Relaxed structures: AlB3N4

In AlB3N4, every Al atom was replaced by In or Sb. Each began in the structure of AlB3N4, and the atoms and the lattice relaxed within its symmetry.

SbB3N4 (P-6m2), unstable to distortion according to a learned potential, relaxed in rev-vdW-DF2 (VASP):
{"group": "P-6m2", "cell": {"a": 3.007, "c": 11.607}, "sites": [["B", "1a", 0, 0, 0], ["B", "2g", 0, 0, 0.279], ["N", "1e", "2/3", "1/3", 0], ["N", "1f", "2/3", "1/3", 0.5], ["N", "2h", "1/3", "2/3", 0.2713], ["Sb", "1b", 0, 0, 0.5]]}
